Relaxed structures: Sr2RuSnO6

In Sr2RuSnO6 at 2.5 GPa, every Ru atom was replaced by Ti or Zr. Each began in the structure of Sr2RuSnO6, and the atoms and the lattice relaxed at 2.5 GPa within its symmetry.

Sr2TiSnO6 (I4/m), at 2.5 GPa, relaxed in PBEsol:
{"group": "I4/m", "cell": {"a": 5.546, "c": 7.99}, "sites": [["O", "4e", 0, 0, 0.2561], ["O", "8h", 0.199, 0.7117, 0.5], ["Sn", "2a", 0, 0, 0], ["Sr", "4d", 0, 0.5, 0.25], ["Ti", "2b", 0, 0, 0.5]]}

Sr2ZrSnO6 (I4/m), at 2.5 GPa, relaxed in PBEsol:
{"group": "I4/m", "cell": {"a": 5.678, "c": 8.218}, "sites": [["O", "4e", 0, 0, 0.2491], ["O", "8h", 0.1921, 0.3056, 0], ["Sn", "2a", 0, 0, 0], ["Sr", "4d", 0, 0.5, 0.25], ["Zr", "2b", 0, 0, 0.5]]}
